Relaxed structures: Ga5AlAs5Sb

In Ga5AlAs5Sb, one Sb atom in 4 was replaced by P, S or Bi. All runs used one cell of 48 atoms, in which the atoms and the lattice relaxed.

P substituting for Sb in Ga5AlAs5Sb (Cm), 1 in 4, relaxed in r2SCAN:
48
Lattice="-5.8308 6.0702 6.6007 5.8308 6.0702 -6.6007 -8.1663 -6.0702 -6.6035" pbc="T T T"
As -1.164 2.029 -10.716
Ga -2.187 0 -9.813
As -5.833 -2.06 -7.431
As -2.304 0 -7.356
As -5.833 2.06 -7.431
As -2.34 4.013 -7.427
Al -6.994 0 -6.74
Ga -6.998 -4.06 -6.591
Ga -3.507 -2.017 -6.576
Ga -3.507 2.017 -6.576
Ga -6.998 4.06 -6.591
Ga 0.001 4.057 -6.591
Sb -3.538 6.07 -4.151
As -3.46 -1.996 -4.104
Sb -7.009 0 -4.13
As -3.46 1.996 -4.104
As -6.994 4.041 -4.115
As -0.004 4.032 -4.127
Sb 3.535 6.07 -4.1
As -0.004 8.108 -4.127
Ga -8.249 -2.121 -3.275
Ga -4.569 0 -3.257
Ga -1.12 1.989 -3.337
Ga -8.249 2.121 -3.275
Ga 2.288 3.94 -3.282
Ga -1.097 6.07 -3.277
Ga 2.288 8.201 -3.282
Ga -4.703 3.929 -3.24
Ga -4.703 8.212 -3.24
As -11.702 0 -0.888
As -1.143 2.03 -0.869
As -1.143 10.11 -0.869
As -4.657 0 -0.811
As -8.17 2.058 -0.826
As -4.683 4.038 -0.781
As -1.177 6.07 -0.835
As -4.683 8.102 -0.781
Al -9.352 0 -0.168
Al -2.305 0 -0.113
Ga -5.829 2.013 0.01
Ga -2.33 4.032 -0.027
Ga -2.33 8.108 -0.027
Al -5.823 6.07 0.086
As -2.376 4.076 2.447
As -2.376 8.065 2.447
P -5.837 6.07 2.475
Ga -3.579 6.07 3.248
Ga -6.951 4.081 3.264

P substituting for Sb in Ga5AlAs5Sb (Cm), 1 in 4, relaxed in PBEsol:
48
Lattice="-5.8201 6.0627 6.5882 5.8201 6.0627 -6.5882 -8.1505 -6.0627 -6.5903" pbc="T T T"
As -1.161 2.027 -10.695
Ga -2.176 0 -9.79
As -5.82 -2.061 -7.417
As -5.82 2.061 -7.417
As -2.332 4.004 -7.412
As -2.303 0 -7.338
Al -6.98 0 -6.73
Ga -6.983 -4.056 -6.577
Ga -3.501 -2.015 -6.562
Ga -3.501 2.015 -6.562
Ga -6.983 4.056 -6.577
Ga 0.003 4.053 -6.577
As -3.452 -1.993 -4.095
Sb -6.997 0 -4.12
As -3.452 1.993 -4.095
As -6.981 4.035 -4.107
As -0.005 4.03 -4.118
Sb -3.538 6.063 -4.146
Sb 3.533 6.063 -4.087
As -0.005 8.096 -4.118
Ga -8.236 -2.118 -3.269
Ga -1.115 1.985 -3.333
Ga -8.236 2.118 -3.269
Ga 2.284 3.935 -3.277
Ga -1.099 6.063 -3.271
Ga 2.284 8.19 -3.277
Ga -4.559 0 -3.25
Ga -4.694 3.922 -3.232
Ga -4.694 8.204 -3.232
As -11.683 0 -0.889
As -1.138 2.03 -0.868
As -1.138 10.095 -0.868
As -4.65 0 -0.808
As -8.152 2.059 -0.824
As -4.674 4.032 -0.778
As -1.18 6.063 -0.832
As -4.674 8.093 -0.778
Al -9.333 0 -0.173
Al -2.298 0 -0.111
Ga -5.817 2.01 0.011
Ga -2.325 4.026 -0.028
Ga -2.325 8.099 -0.028
Al -5.811 6.063 0.09
As -2.373 4.072 2.44
As -2.373 8.053 2.44
P -5.828 6.063 2.474
Ga -3.576 6.063 3.239
Ga -6.935 4.077 3.256

S substituting for Sb in Ga5AlAs5Sb (Cm), 1 in 4, relaxed in r2SCAN:
48
Lattice="-5.8448 6.0848 6.6374 5.8448 6.0848 -6.6374 -8.1831 -6.0848 -6.6378" pbc="T T T"
As -1.165 2.034 -10.775
Ga -2.178 0 -9.855
As -5.844 -2.06 -7.469
As -5.844 2.06 -7.469
As -2.352 4.026 -7.471
As -2.304 0 -7.377
Al -7.009 0 -6.772
Ga -7.007 -4.059 -6.616
Ga -3.515 -2.028 -6.613
Ga -3.515 2.028 -6.613
Ga -7.007 4.059 -6.616
Ga -0.01 4.069 -6.636
Sb -7.024 0 -4.157
As 0.016 4.058 -4.169
Sb -3.548 6.085 -4.183
As 0.016 8.112 -4.169
As -3.484 -1.996 -4.137
As -3.484 1.996 -4.137
As -7.01 4.051 -4.137
Sb 3.554 6.085 -4.123
Ga -8.262 -2.124 -3.291
Ga -4.584 0 -3.263
Ga -8.262 2.124 -3.291
Ga -1.174 2.096 -3.327
Ga 2.3 3.957 -3.289
Ga -1.103 6.085 -3.297
Ga 2.3 8.213 -3.289
Ga -4.717 3.948 -3.25
Ga -4.717 8.221 -3.25
As -11.744 0 -0.889
As -1.141 2.025 -0.866
As -1.141 10.145 -0.866
As -4.671 0 -0.814
As -8.196 2.059 -0.834
As -4.693 4.048 -0.774
As -1.176 6.085 -0.847
As -4.693 8.121 -0.774
Al -9.378 0 -0.169
Al -2.321 0 -0.107
Ga -5.854 2.016 0.001
Ga -2.334 4.047 -0.034
Ga -2.334 8.122 -0.034
Al -5.829 6.085 0.076
As -2.379 4.068 2.444
As -2.379 8.102 2.444
S -5.835 6.085 2.459
Ga -7.019 3.988 3.31
Ga -3.487 6.085 3.285

S substituting for Sb in Ga5AlAs5Sb (Cm), 1 in 4, relaxed in PBEsol:
48
Lattice="-5.8343 6.0777 6.6236 5.8343 6.0777 -6.6236 -8.1656 -6.0777 -6.6216" pbc="T T T"
As -1.16 2.033 -10.75
Ga -2.161 0 -9.825
As -5.83 -2.061 -7.451
As -5.83 2.061 -7.451
As -2.344 4.018 -7.455
As -2.302 0 -7.354
Al -6.993 0 -6.76
Ga -6.989 -4.055 -6.598
Ga -3.507 -2.026 -6.596
Ga -3.507 2.026 -6.596
Ga -6.989 4.055 -6.598
Ga -0.008 4.065 -6.622
As 0.017 4.057 -4.16
Sb -3.549 6.078 -4.178
As 0.017 8.098 -4.16
As -3.476 -1.993 -4.125
Sb -7.012 0 -4.146
As -3.476 1.993 -4.125
As -6.994 4.045 -4.126
Sb 3.556 6.078 -4.107
Ga -8.249 -2.12 -3.283
Ga -4.575 0 -3.253
Ga -8.249 2.12 -3.283
Ga -1.164 2.088 -3.323
Ga 2.298 3.954 -3.283
Ga -1.108 6.078 -3.291
Ga 2.298 8.202 -3.283
Ga -4.706 3.941 -3.24
Ga -4.706 8.214 -3.24
As -11.725 0 -0.889
As -1.134 2.023 -0.864
As -1.134 10.133 -0.864
As -4.664 0 -0.809
As -8.178 2.06 -0.831
As -4.684 4.042 -0.77
As -1.178 6.078 -0.846
As -4.684 8.114 -0.77
Al -9.36 0 -0.177
Al -2.314 0 -0.103
Ga -5.843 2.013 0.002
Ga -2.327 4.041 -0.039
Ga -2.327 8.115 -0.039
Al -5.817 6.078 0.083
As -2.378 4.063 2.433
As -2.378 8.092 2.433
S -5.831 6.078 2.467
Ga -6.999 3.99 3.301
Ga -3.489 6.078 3.272

Bi substituting for Sb in Ga5AlAs5Sb (Cm), 1 in 4, relaxed in r2SCAN:
48
Lattice="-5.8658 6.1098 6.6418 5.8658 6.1098 -6.6418 -8.2189 -6.1098 -6.6478" pbc="T T T"
As -1.179 2.017 -10.797
Ga -2.27 0 -9.939
As -5.871 -2.069 -7.477
As -2.361 0 -7.485
As -5.871 2.069 -7.477
As -2.348 4.04 -7.477
Al -7.036 0 -6.771
Ga -7.046 -4.076 -6.638
Ga -3.522 -2.032 -6.641
Ga -3.522 2.032 -6.641
Ga -7.046 4.076 -6.638
Ga -0.004 4.077 -6.636
As -3.532 -2.025 -4.158
Sb -7.051 0 -4.153
As -3.532 2.025 -4.158
As -7.045 4.093 -4.156
As 0 4.093 -4.15
Sb 3.501 6.11 -4.155
As 0 8.127 -4.15
Sb -3.521 6.11 -4.146
Ga -8.257 -2.156 -3.297
Ga -4.602 0 -3.285
Ga -8.257 2.156 -3.297
Ga -1.249 2.19 -3.277
Ga -4.747 3.959 -3.305
Ga 2.297 3.956 -3.29
Ga -1.072 6.11 -3.279
Ga -4.747 8.26 -3.305
Ga 2.297 8.263 -3.29
As -11.733 0 -0.812
As -4.701 0 -0.829
As -8.214 2.069 -0.835
As -1.179 2.076 -0.821
As -4.69 4.034 -0.844
As -1.175 6.11 -0.821
As -4.69 8.185 -0.844
As -1.179 10.144 -0.821
Al -5.86 6.11 -0.183
Al -9.375 0 -0.121
Al -2.344 0 -0.131
Ga -5.87 2.033 0.006
Ga -2.348 4.083 0.018
Ga -2.348 8.136 0.018
As -2.335 4.084 2.501
Bi -5.875 6.11 2.485
As -2.335 8.136 2.501
Ga -7.115 3.92 3.365
Ga -3.379 6.11 3.386

Bi substituting for Sb in Ga5AlAs5Sb (Cm), 1 in 4, relaxed in PBEsol:
48
Lattice="-5.8546 6.1024 6.6282 5.8546 6.1024 -6.6282 -8.2022 -6.1024 -6.6332" pbc="T T T"
As -1.176 2.012 -10.776
Ga -2.266 0 -9.918
As -5.857 -2.069 -7.461
As -2.36 0 -7.469
As -5.857 2.069 -7.461
As -2.342 4.033 -7.461
Al -7.02 0 -6.758
Ga -7.031 -4.071 -6.623
Ga -3.514 -2.029 -6.627
Ga -3.514 2.029 -6.627
Ga -7.031 4.071 -6.623
Ga -0.003 4.072 -6.622
As -3.526 -2.021 -4.15
As -3.526 2.021 -4.15
Sb -7.038 0 -4.142
As -7.031 4.09 -4.147
As 0.001 4.089 -4.143
Sb -3.514 6.102 -4.134
Sb 3.491 6.102 -4.147
As 0.001 8.116 -4.143
Ga -8.239 -2.156 -3.291
Ga -4.592 0 -3.276
Ga -8.239 2.156 -3.291
Ga -1.247 2.19 -3.271
Ga 2.293 3.949 -3.284
Ga -4.737 3.953 -3.299
Ga -1.068 6.102 -3.27
Ga -4.737 8.251 -3.299
Ga 2.293 8.255 -3.284
As -11.714 0 -0.806
As -4.696 0 -0.825
As -8.196 2.069 -0.833
As -1.175 2.076 -0.819
As -4.678 4.026 -0.843
As -1.176 6.102 -0.818
As -4.678 8.178 -0.843
As -1.175 10.128 -0.819
Al -5.847 6.102 -0.187
Al -9.355 0 -0.12
Al -2.339 0 -0.133
Ga -5.858 2.031 0.007
Ga -2.343 4.079 0.019
Ga -2.343 8.126 0.019
As -2.331 4.08 2.496
Bi -5.864 6.102 2.481
As -2.331 8.124 2.496
Ga -7.102 3.913 3.358
Ga -3.37 6.102 3.383
